Relaxed structures: PbSiGe2

Films of PbSiGe2 with (11-20) faces were cut to different thicknesses. Each has the bulk's composition, and bare surfaces. Indices refer to the conventional cell of the ordered crystal (R3m). On the cubic axes of the simpler crystal in which Si and Pb aren't told apart, (11-20) is of the type {110}. The in-plane lattice was held at the bulk's, and all atoms relaxed.

The (11-20) surface of PbSiGe2 (R3m), 4.2 Å film, relaxed in PBE (Quantum ESPRESSO):
8
Lattice="7.4711 0.0071 0 -2.3993 6.9188 0 0 0 15.1137" pbc="T T F"
Ge 0.954 6.889 6
Ge -1.229 3.752 6.432
Pb 3.934 2.382 7.257
Si -0.918 6.014 7.262
Si 0.281 2.554 7.852
Pb 2.734 5.841 7.856
Ge -0.029 0.293 8.682
Ge 2.154 3.429 9.114
